Crystal record: GdIr3C (Pm-3m)

GdIr3C was derived from GdRh3C (Pm-3m) by replacing Rh by Ir.

Structure relaxed by PBEsol in the program VASP. Relaxed separately: the machine-learned potential PET-OMat-S.

Computing times, on virtual CPUs of a shared Intel Xeon server
Method | k-points | One run
PBEsol (VASP) | 9×9×9 | 61 s on 2 CPUs
r2SCAN (VASP) | 9×9×9 | 4.2 min on 1 CPU
HSE06 (VASP) | 5×5×5 | 17 min on 8 CPUs
PET-OMat-S | n/a | under 1 s on 1 CPU
One run is the wall time to compute the 5-atom cell from scratch, at fixed geometry with those k-points, plus any analysis of its bands, orbitals and charges, which differs between methods.

The formation energy's elemental references include diamond-cubic C. PBEsol: Without U the 4f levels lie too near the Fermi level. Bulk GdIr3C (GdIr3C) was computed with parallel spins. At its relaxed geometry under PBEsol, one antiparallel start ends within 15 meV per magnetic atom, so the true order is left open.

data_GdIr3C
_symmetry_space_group_name_H-M 'Pm-3m'
_symmetry_Int_Tables_number 221
_cell_length_a 4.181
_cell_length_b 4.181
_cell_length_c 4.181
_cell_angle_alpha 90
_cell_angle_beta 90
_cell_angle_gamma 90
loop_
_atom_site_label
_atom_site_fract_x
_atom_site_fract_y
_atom_site_fract_z
C1 0.5 0.5 0.5
Ir1 0 0.5 0.5
Gd1 0 0 0

Formation energy (eV/atom): PBEsol gives −0.187, PET-OMat-S gives −0.217
Spin moment per atom (μB): PBEsol gives 1.40
Volume per atom (Å³): PBEsol gives 14.62, PET-OMat-S gives 15.02
Bulk modulus (GPa): PET-OMat-S gives 230

It has no band gap in PBEsol.

At 0 K, PET-OMat-S finds a vibration that is very soft or unstable.